Relaxed structures: AgCu

Films of AgCu with (110) faces were cut to different thicknesses. Each has the bulk's composition, and bare surfaces. The in-plane lattice was held at the bulk's, and all atoms relaxed.

The (110) surface of AgCu (P4/nmm), 4.0 Å film, relaxed in r2SCAN (VASP):
8
Lattice="7.2396 0 0 0 3.99 0 0 0 14.9796" pbc="T T F"
Ag 4.665 0 6.444
Ag 2.574 1.995 6.444
Cu 0.774 0 6.607
Cu 6.466 1.995 6.607
Cu 6.466 0 8.373
Cu 0.774 1.995 8.373
Ag 2.574 0 8.536
Ag 4.665 1.995 8.536

The (110) surface of AgCu (P4/nmm), 4.0 Å film, relaxed in PBEsol (Quantum ESPRESSO):
8
Lattice="7.149 0 0 0 3.9584 0 0 0 14.9796" pbc="T T F"
Ag 4.602 0 6.459
Ag 2.547 1.979 6.459
Cu 0.766 0 6.599
Cu 6.383 1.979 6.599
Cu 6.383 0 8.381
Cu 0.766 1.979 8.381
Ag 2.547 0 8.52
Ag 4.602 1.979 8.52

The (110) surface of AgCu (P4/nmm), 5.9 Å film, relaxed in r2SCAN (VASP):
12
Lattice="7.2396 0 0 0 3.99 0 0 0 16.9592" pbc="T T F"
Ag 4.724 0 6.399
Ag 2.515 1.995 6.399
Cu 0.726 0 6.665
Cu 6.514 1.995 6.665
Ag 2.647 0 8.48
Cu 6.398 0 8.48
Cu 0.842 1.995 8.48
Ag 4.593 1.995 8.48
Cu 0.726 0 10.294
Cu 6.514 1.995 10.294
Ag 4.724 0 10.56
Ag 2.515 1.995 10.56

The (110) surface of AgCu (P4/nmm), 5.9 Å film, relaxed in PBEsol (Quantum ESPRESSO):
12
Lattice="7.149 0 0 0 3.9584 0 0 0 16.9592" pbc="T T F"
Ag 4.648 0 6.42
Ag 2.501 1.979 6.42
Cu 0.726 0 6.664
Cu 6.423 1.979 6.664
Ag 2.614 0 8.48
Cu 6.318 0 8.48
Cu 0.831 1.979 8.48
Ag 4.535 1.979 8.48
Cu 0.726 0 10.295
Cu 6.423 1.979 10.295
Ag 4.648 0 10.539
Ag 2.501 1.979 10.539

The (110) surface of AgCu (P4/nmm), 7.9 Å film, relaxed in r2SCAN (VASP):
16
Lattice="7.2396 0 0 0 3.99 0 0 0 18.9388" pbc="T T F"
Ag 4.759 0 6.396
Ag 2.481 1.995 6.396
Cu 0.691 0 6.669
Cu 6.548 1.995 6.669
Ag 2.622 0 8.424
Ag 4.617 1.995 8.424
Cu 6.435 0 8.539
Cu 0.805 1.995 8.539
Cu 0.805 0 10.4
Cu 6.435 1.995 10.4
Ag 4.617 0 10.515
Ag 2.622 1.995 10.515
Cu 6.548 0 12.269
Cu 0.691 1.995 12.269
Ag 2.481 0 12.543
Ag 4.759 1.995 12.543

The (110) surface of AgCu (P4/nmm), 7.9 Å film, relaxed in PBEsol (Quantum ESPRESSO):
16
Lattice="7.149 0 0 0 3.9584 0 0 0 18.9388" pbc="T T F"
Ag 4.682 0 6.42
Ag 2.467 1.979 6.42
Cu 0.695 0 6.658
Cu 6.454 1.979 6.658
Ag 2.588 0 8.433
Ag 4.561 1.979 8.433
Cu 6.355 0 8.533
Cu 0.794 1.979 8.533
Cu 0.794 0 10.406
Cu 6.355 1.979 10.406
Ag 4.561 0 10.505
Ag 2.588 1.979 10.505
Cu 6.454 0 12.28
Cu 0.695 1.979 12.28
Ag 2.467 0 12.519
Ag 4.682 1.979 12.519
